Relaxed structures: Sc2GeSb2Se7

The amount of I in Sc2GeSb2Se7 was varied, by putting it in place of one Se atom (next to 6 Sb) in cells of 36 and 12 atoms. In each cell the atoms and the lattice relaxed.

I substituting for Se (next to 6 Sb) in Sc2GeSb2Se7 (P-3m1), 4.76% I, relaxed in rev-vdW-DF2 (VASP):
36
Lattice="-5.9592 3.4374 -0.0004 -0.0008 -6.8762 0.0013 -0.0008 -0.0045 22.5291" pbc="T T T"
Se -3.965 -0.003 0.029
Sb -2.105 -5.654 2.089
Sb -3.836 -2.223 2.084
Sb -5.954 0.998 2.088
Se -5.94 -1.184 3.659
Se -1.954 -1.119 3.657
Se -4.005 2.295 3.659
Se -1.991 -3.442 6.564
Se -3.977 -0.004 6.571
Se -0.004 -0.003 6.567
Sc -3.975 -2.297 7.869
Sc -0.007 -2.298 7.869
Sc -1.992 1.144 7.868
Se -0.007 -4.588 9.611
Se -1.99 -1.151 9.61
Se -3.977 2.29 9.61
Ge -1.994 -3.443 11.254
Ge -3.98 -0.004 11.261
Ge -0.005 -0.003 11.258
Se -3.98 -2.295 12.905
Se -0.003 -2.295 12.905
Se -1.992 1.14 12.905
Sc -0.004 -4.586 14.647
Sc -1.993 -1.149 14.646
Sc -3.977 2.286 14.645
Se -1.992 -3.442 15.943
Se -0.004 -0.004 15.948
Se -3.978 -0.004 15.951
Se -1.942 -5.736 18.857
Se -3.99 -2.326 18.86
Se -0.01 -2.26 18.855
Sb -3.836 -4.654 20.43
Sb -0.005 -4.443 20.426
Sb -2.1 -1.233 20.431
I -5.954 -3.443 22.524
Se -1.981 -3.443 22.487

I substituting for Se (next to 6 Sb) in Sc2GeSb2Se7 (P-3m1), 14.3% I, relaxed in rev-vdW-DF2 (VASP):
12
Lattice="1.9589 3.3929 0 -3.9178 0 0 0 0 23.7068" pbc="T T T"
I 0 0 0
Sb -1.959 1.131 2.556
Se 0 2.262 4.172
Se 0 0 7.093
Sc -1.959 1.131 8.424
Se 0 2.262 10.182
Ge 0 0 11.853
Se -1.959 1.131 13.525
Sc 0 2.262 15.283
Se 0 0 16.614
Se -1.959 1.131 19.535
Sb 0 2.262 21.151
